Relaxed structures: WN

Biaxial strain was applied to WN in the (10-10) plane. Positive strain is tensile. The atoms and the rest of the lattice relaxed, so that the only stress is the imposed one.

WN (P63mc), -2.4% biaxial strain in the (10-10) plane, relaxed in PBEsol (VASP):
{"group": "Cmc2_1", "cell": {"a": 2.82, "b": 5.183, "c": 6.262}, "sites": [["N", "4a", 0, 0.342, 0.9689], ["W", "4a", 0, 0.3384, 0.6561]]}

WN (P63mc), -1.2% biaxial strain in the (10-10) plane, relaxed in PBEsol (VASP):
{"group": "Cmc2_1", "cell": {"a": 2.854, "b": 5.088, "c": 6.339}, "sites": [["N", "4a", 0, 0.3374, 0.9681], ["W", "4a", 0, 0.3359, 0.6569]]}

WN (P63mc), +1.2% biaxial strain in the (10-10) plane, relaxed in PBEsol (VASP):
{"group": "Cmc2_1", "cell": {"a": 2.924, "b": 4.93, "c": 6.493}, "sites": [["N", "4a", 0, 0.3299, 0.5325], ["W", "4a", 0, 0.3309, 0.8425]]}

WN (P63mc), +2.4% biaxial strain in the (10-10) plane, relaxed in PBEsol (VASP):
{"group": "Cmc2_1", "cell": {"a": 2.958, "b": 4.875, "c": 6.57}, "sites": [["N", "4a", 0, 0.3283, 0.5326], ["W", "4a", 0, 0.3286, 0.8424]]}

WN (P63mc), +2.4% biaxial strain in the (10-10) plane, other dimensions held, relaxed in PBEsol (VASP):
{"group": "Cmc2_1", "cell": {"a": 2.958, "b": 5.004, "c": 6.57}, "sites": [["N", "4a", 0, 0.3305, 0.5318], ["W", "4a", 0, 0.331, 0.8432]]}
